Sr2HfTiO6 (C2/m)

Sr2HfTiO6 was built from Sr2HfRuO6 (C2/m; itself made from SrRuO3 by substitution) by replacing Ru by Ti.

How was it computed?
The geometry is from PBEsol (VASP, 520 eV cutoff) under symmetry constraints. Single-point runs followed with r2SCAN (VASP). Values from the machine-learned potential MACE-MPA-0 follow a separate relaxation.

Computing times, on virtual CPUs of a shared server
Method | k-points | One run
PBEsol (VASP) | 7×7×7 | 2.9 min on 4 CPUs
r2SCAN (VASP) | 7×7×7 | 3.9 min on 8 CPUs
MACE-MPA-0 | n/a | under 1 s on 1 CPU
One run is the wall time to compute the 10-atom cell from scratch, at fixed geometry with those k-points, plus any analysis of its bands, orbitals and charges, which differs between methods.

Where are the atoms?
{"space_group": "C2/m (No. 12)", "abc_angstrom": [9.73, 5.627, 5.657], "angles": [90, 125.42, 90], "sites": [["O", "8j", 0.4692, 0.2444, 0.2127], ["O", "4i", 0.2563, 0, 0.6982], ["Sr", "4i", 0.2494, 0, 0.245], ["Ti", "2b", 0, 0.5, 0], ["Hf", "2c", 0, 0, 0.5]]}

Hf has 6 O at 2.06 Å; Ti has 6 O at 1.96 Å.

What does the calculation predict?
Property | Method and value
Band gap (eV) | PBEsol gives 2.68, r2SCAN gives 3.16
Formation energy (eV/atom) | PBEsol gives −3.387, MACE-MPA-0 gives −3.414
Volume per atom (Å³) | PBEsol gives 12.62, MACE-MPA-0 gives 13.08
Bulk modulus (GPa) | MACE-MPA-0 gives 164
Harmonic-mean electron mass (m_e) | PBEsol gives 0.721

In PBEsol the gap is nearly direct; the valence edge is mainly O p; the conduction edge is mainly Ti d.

What is known of its stability?
At 0 K, MACE-MPA-0 finds it unstable, with imaginary vibration in a supercell of 80 atoms (down to 48i cm⁻¹).